Relaxed structures: K2PbSiTe4

The amount of Al in K2PbSiTe4 was varied, by putting it in place of one Si atom in cells of 48 and 32 atoms. In each cell the atoms and the lattice relaxed.

Al substituting for Si in K2PbSiTe4 (C2/m), 16.7% Al, relaxed in PBE:
{"group": "C2/m", "cell": {"a": 20.537, "b": 12.648, "c": 15.833, "beta": 126.8}, "sites": [["Al", "2d", 0, 0.5, 0.5], ["K", "4i", 0.2346, 0.5, 0.3646], ["K", "4i", 0.2347, 0.5, 0.8631], ["K", "8j", 0.2357, 0.1662, 0.8658], ["K", "8j", 0.2359, 0.1663, 0.3656], ["Pb", "4i", 0.0009, 0, 0.7516], ["Pb", "8j", 0.0005, 0.3328, 0.7507], ["Si", "2b", 0, 0.5, 0], ["Si", "4g", 0, 0.1672, 0], ["Si", "4h", 0, 0.1665, 0.5], ["Te", "4i", 0.094, 0, 0.6411], ["Te", "4i", 0.0947, 0, 0.1423], ["Te", "4i", 0.104, 0.5, 0.9411], ["Te", "4i", 0.1042, 0.5, 0.4408], ["Te", "8j", 0.0949, 0.3329, 0.1419], ["Te", "8j", 0.096, 0.3287, 0.645], ["Te", "8j", 0.1036, 0.1661, 0.4434], ["Te", "8j", 0.1043, 0.1662, 0.943]]}

Al substituting for Si in K2PbSiTe4 (C2/m), 25% Al, relaxed in PBE:
{"group": "P-1", "cell": {"a": 10.484, "b": 10.534, "c": 11.574, "alpha": 70.76, "beta": 75.42, "gamma": 66.83}, "sites": [["Al", "1f", 0.5, 0, 0.5], ["K", "2i", 0.0466, 0.9261, 0.6917], ["K", "2i", 0.2022, 0.8269, 0.0566], ["K", "2i", 0.2967, 0.6743, 0.4456], ["K", "2i", 0.4532, 0.5781, 0.8057], ["Pb", "2i", 0.125, 0.3741, 0.3767], ["Pb", "2i", 0.3767, 0.1228, 0.1251], ["Si", "1c", 0, 0.5, 0], ["Si", "2i", 0.2498, 0.2507, 0.7503], ["Te", "2i", 0.0105, 0.2813, 0.6672], ["Te", "2i", 0.0985, 0.2132, 0.9955], ["Te", "2i", 0.1457, 0.5437, 0.7603], ["Te", "2i", 0.2377, 0.4674, 0.0836], ["Te", "2i", 0.2592, 0.0331, 0.4143], ["Te", "2i", 0.3479, 0.9597, 0.7494], ["Te", "2i", 0.3953, 0.2971, 0.5069], ["Te", "2i", 0.4893, 0.2205, 0.8325]]}
